Relaxed structures: InGaP2

Biaxial strain was applied to InGaP2 in the (10-10) plane. Positive strain is tensile. Indices refer to the conventional cell of the ordered crystal (R3m). On the cubic axes of the simpler crystal in which Ga and In aren't told apart, (10-10) is of the type {211}. The atoms and the rest of the lattice relaxed, so that the only stress is the imposed one.

InGaP2 (R3m), relaxed in BEEF-vdW (VASP):
{"group": "R3m", "cell": {"a": 4.066, "c": 19.992}, "sites": [["Ga", "3a", 0, 0, 0.5], ["In", "3a", 0, 0, 0.0002], ["P", "3a", 0, 0, 0.1295], ["P", "3a", 0, 0, 0.6192]]}

InGaP2 (R3m), +1% biaxial strain in the (10-10) plane, relaxed in r2SCAN (VASP):
{"group": "Cm", "cell": {"a": 6.905, "b": 4.053, "c": 7.026, "beta": 108.82}, "sites": [["Ga", "2a", 0.0007, 0.5, 0.5007], ["In", "2a", 0.0012, 0, 0.0014], ["P", "2a", 0.118, 0.5, 0.8568], ["P", "2a", 0.129, 0, 0.3881]]}

InGaP2 (R3m), +1% biaxial strain in the (10-10) plane, relaxed in PBEsol (Quantum ESPRESSO):
{"group": "Cm", "cell": {"a": 6.874, "b": 4.036, "c": 6.995, "beta": 108.81}, "sites": [["Ga", "2a", 0.0003, 0.5, 0.5002], ["In", "2a", 0.0016, 0, 0.0018], ["P", "2a", 0.1183, 0.5, 0.857], ["P", "2a", 0.1287, 0, 0.388]]}

InGaP2 (R3m), +1% biaxial strain in the (10-10) plane, relaxed in BEEF-vdW (VASP):
{"group": "Cm", "cell": {"a": 6.999, "b": 4.106, "c": 7.112, "beta": 108.86}, "sites": [["Ga", "2a", 0.0003, 0.5, 0.5007], ["In", "2a", 0.0014, 0, 0.001], ["P", "2a", 0.1186, 0.5, 0.8573], ["P", "2a", 0.1288, 0, 0.388]]}

InGaP2 (R3m), +2% biaxial strain in the (10-10) plane, relaxed in r2SCAN (VASP):
{"group": "Cm", "cell": {"a": 6.862, "b": 4.093, "c": 7.073, "beta": 108.29}, "sites": [["Ga", "2a", 0.0012, 0.5, 0.5015], ["In", "2a", 0.0022, 0, 0.0016], ["P", "2a", 0.1172, 0.5, 0.8564], ["P", "2a", 0.1284, 0, 0.3875]]}

InGaP2 (R3m), +2% biaxial strain in the (10-10) plane, relaxed in PBEsol (Quantum ESPRESSO):
{"group": "Cm", "cell": {"a": 6.829, "b": 4.076, "c": 7.041, "beta": 108.24}, "sites": [["Ga", "2a", 0.0008, 0.5, 0.5009], ["In", "2a", 0.0027, 0, 0.0021], ["P", "2a", 0.1175, 0.5, 0.8566], ["P", "2a", 0.128, 0, 0.3874]]}

InGaP2 (R3m), +2% biaxial strain in the (10-10) plane, relaxed in BEEF-vdW (VASP):
{"group": "Cm", "cell": {"a": 6.958, "b": 4.147, "c": 7.161, "beta": 108.34}, "sites": [["Ga", "2a", 0.0006, 0.5, 0.5015], ["In", "2a", 0.0024, 0, 0.0012], ["P", "2a", 0.1179, 0.5, 0.8569], ["P", "2a", 0.1281, 0, 0.3874]]}

InGaP2 (R3m), +3% biaxial strain in the (10-10) plane, relaxed in r2SCAN (VASP):
{"group": "Cm", "cell": {"a": 6.822, "b": 4.133, "c": 7.122, "beta": 107.78}, "sites": [["Ga", "2a", 0.0013, 0.5, 0.5021], ["In", "2a", 0.0033, 0, 0.0018], ["P", "2a", 0.1167, 0.5, 0.8561], ["P", "2a", 0.1277, 0, 0.387]]}

InGaP2 (R3m), +3% biaxial strain in the (10-10) plane, relaxed in PBEsol (Quantum ESPRESSO):
{"group": "Cm", "cell": {"a": 6.787, "b": 4.116, "c": 7.087, "beta": 107.69}, "sites": [["Ga", "2a", 0.0012, 0.5, 0.5016], ["In", "2a", 0.0037, 0, 0.0024], ["P", "2a", 0.1168, 0.5, 0.8562], ["P", "2a", 0.1273, 0, 0.3868]]}

InGaP2 (R3m), +3% biaxial strain in the (10-10) plane, relaxed in BEEF-vdW (VASP):
{"group": "Cm", "cell": {"a": 6.919, "b": 4.188, "c": 7.211, "beta": 107.86}, "sites": [["Ga", "2a", 0.0009, 0.5, 0.5021], ["In", "2a", 0.0033, 0, 0.0013], ["P", "2a", 0.1172, 0.5, 0.8566], ["P", "2a", 0.1276, 0, 0.387]]}

InGaP2 (R3m), +3% biaxial strain in the (10-10) plane, other dimensions held, relaxed in r2SCAN (VASP):
{"group": "Cm", "cell": {"a": 6.95, "b": 4.133, "c": 7.167, "beta": 108.86}, "sites": [["Ga", "2a", 0.0008, 0.5, 0.502], ["In", "2a", 0.0025, 0, 0.0007], ["P", "2a", 0.1178, 0.5, 0.857], ["P", "2a", 0.128, 0, 0.3873]]}

InGaP2 (R3m), +3% biaxial strain in the (10-10) plane, other dimensions held, relaxed in PBEsol (Quantum ESPRESSO):
{"group": "Cm", "cell": {"a": 6.922, "b": 4.116, "c": 7.136, "beta": 108.86}, "sites": [["Ga", "2a", 0.0007, 0.5, 0.5014], ["In", "2a", 0.0027, 0, 0.0012], ["P", "2a", 0.1178, 0.5, 0.8572], ["P", "2a", 0.1278, 0, 0.3872]]}

InGaP2 (R3m), +3% biaxial strain in the (10-10) plane, other dimensions held, relaxed in BEEF-vdW (VASP):
{"group": "Cm", "cell": {"a": 7.042, "b": 4.188, "c": 7.254, "beta": 108.88}, "sites": [["Ga", "2a", 0.0006, 0.5, 0.502], ["In", "2a", 0.0024, 0, 0.0004], ["P", "2a", 0.118, 0.5, 0.8574], ["P", "2a", 0.128, 0, 0.3872]]}
